Relaxed structures: TaWS4

In TaWS4, one S atom in 16 (next to 3 Ta) was replaced by Cl, As or I. All runs used one cell of 24 atoms, in which the atoms and the lattice relaxed.

Cl substituting for S (next to 3 Ta) in TaWS4 (P-6m2), 1 in 16, relaxed in PBE+D3(BJ) (GPAW):
{"group": "P3m1", "cell": {"a": 6.445, "c": 12.094}, "sites": [["Cl", "1a", 0, 0, 0.3672], ["S", "1a", 0, 0, 0.6262], ["S", "1c", "2/3", "1/3", 0.1273], ["S", "1c", "2/3", "1/3", 0.8709], ["S", "3d", 0.1665, 0.333, 0.8708], ["S", "3d", 0.1669, 0.3338, 0.1271], ["S", "3d", 0.5003, 0.0007, 0.6351], ["S", "3d", 0.5011, 0.0021, 0.3682], ["Ta", "1c", "2/3", "1/3", 0.5021], ["Ta", "3d", 0.174, 0.3481, 0.5022], ["W", "1a", 0, 0, 0.9991], ["W", "3d", 0.5001, 0.0001, 0.999]]}

I substituting for S (next to 3 Ta) in TaWS4 (P-6m2), 1 in 16, relaxed in PBE+D3(BJ) (GPAW):
{"group": "P3m1", "cell": {"a": 6.487, "c": 12.356}, "sites": [["I", "1a", 0, 0, 0.3467], ["S", "1a", 0, 0, 0.6273], ["S", "1c", "2/3", "1/3", 0.1201], ["S", "1c", "2/3", "1/3", 0.8693], ["S", "3d", 0.1663, 0.3326, 0.8695], ["S", "3d", 0.1678, 0.3356, 0.1191], ["S", "3d", 0.5011, 0.0023, 0.6392], ["S", "3d", 0.5011, 0.0023, 0.379], ["Ta", "1c", "2/3", "1/3", 0.5096], ["Ta", "3d", 0.1754, 0.3508, 0.5094], ["W", "1a", 0, 0, 0.995], ["W", "3d", 0.5003, 0.0006, 0.9943]]}
